Relaxed structures: La

In pure La, every La atom was replaced by Ca or Sr. Each began in the structure of La, and the atoms and the lattice relaxed within its symmetry.

La (Fm-3m), relaxed in PBE (VASP):
{"group": "Fm-3m", "cell": {"a": 5.279}, "sites": [["La", "4a", 0, 0, 0]]}

La (Fm-3m), relaxed in WC (GPAW):
{"group": "Fm-3m", "cell": {"a": 5.147}, "sites": [["La", "4a", 0, 0, 0]]}

La (Fm-3m), relaxed in r2SCAN+D3(BJ) (VASP):
{"group": "Fm-3m", "cell": {"a": 5.214}, "sites": [["La", "4a", 0, 0, 0]]}

Ca (Fm-3m), relaxed in WC (GPAW):
{"group": "Fm-3m", "cell": {"a": 5.46}, "sites": [["Ca", "4a", 0, 0, 0]]}

Ca (Fm-3m), relaxed in r2SCAN+D3(BJ) (VASP):
{"group": "Fm-3m", "cell": {"a": 5.543}, "sites": [["Ca", "4a", 0, 0, 0]]}

Sr (Fm-3m), relaxed in WC (GPAW):
{"group": "Fm-3m", "cell": {"a": 5.924}, "sites": [["Sr", "4a", 0, 0, 0]]}
